Relaxed structures: HfGeSi4N8

The amount of O in HfGeSi4N8 was varied, by putting it in place of one N atom (next to 1 Hf and 3 Si) in cells of 28 and 14 atoms. In each cell the atoms and the lattice relaxed.

O substituting for N (next to 1 Hf and 3 Si) in HfGeSi4N8 (F-43m), 6.25% O, relaxed in PBEsol (VASP):
28
Lattice="0 4.0453 -4.0453 -0.0064 4.0501 4.0501 8.0824 -0.0064 -0.0064" pbc="T T T"
N 0.846 3.19 -3.157
N 5.169 2.942 -2.926
Hf 2.013 2.03 -2.016
N 5.169 1.119 -1.103
N 6.966 2.92 -1.125
N 1.086 5.169 -1.132
Si 5.038 3.047 -0.998
Si 3.042 5.055 -0.994
N 0.846 0.889 -0.856
N 3.166 3.174 -0.871
N 4.92 4.941 -0.87
Ge 0.013 4.028 -0.018
O 7.198 0.87 0.87
N 4.92 3.175 0.896
N 3.152 4.93 0.884
Si 1.081 0.996 0.996
Si 3.042 3.051 1.01
Si 5.024 5.051 1.006
Si 7.073 7.012 0.991
N 2.944 1.114 1.114
N 1.086 2.913 1.124
N 6.974 5.142 1.096
Hf 6.066 2.014 2.014
N 2.916 2.935 2.935
Si 0.992 3.047 3.047
Si 7.073 5.036 2.966
N 7.166 3.188 3.188
Ge 4.044 4.041 4.041

O substituting for N (next to 1 Hf and 3 Si) in HfGeSi4N8 (F-43m), 12.5% O, relaxed in PBEsol (VASP):
14
Lattice="0.1226 3.9963 3.9963 4.1189 0 4.1189 4.1189 4.1189 0" pbc="T T T"
Si 1.121 1.014 1.014
Si 3.105 2.998 1.014
N 2.961 2.918 2.918
N 5.32 5.276 2.918
Si 3.105 1.014 2.998
Si 1.083 3.036 3.036
Ge 4.327 3.91 3.91
N 5.075 7.282 4.926
O 7.33 5.026 5.026
N 3.175 5.063 5.063
N 5.32 2.918 5.276
Hf 6.184 6.172 6.172
N 5.075 4.926 7.282
N 7.431 7.282 7.282
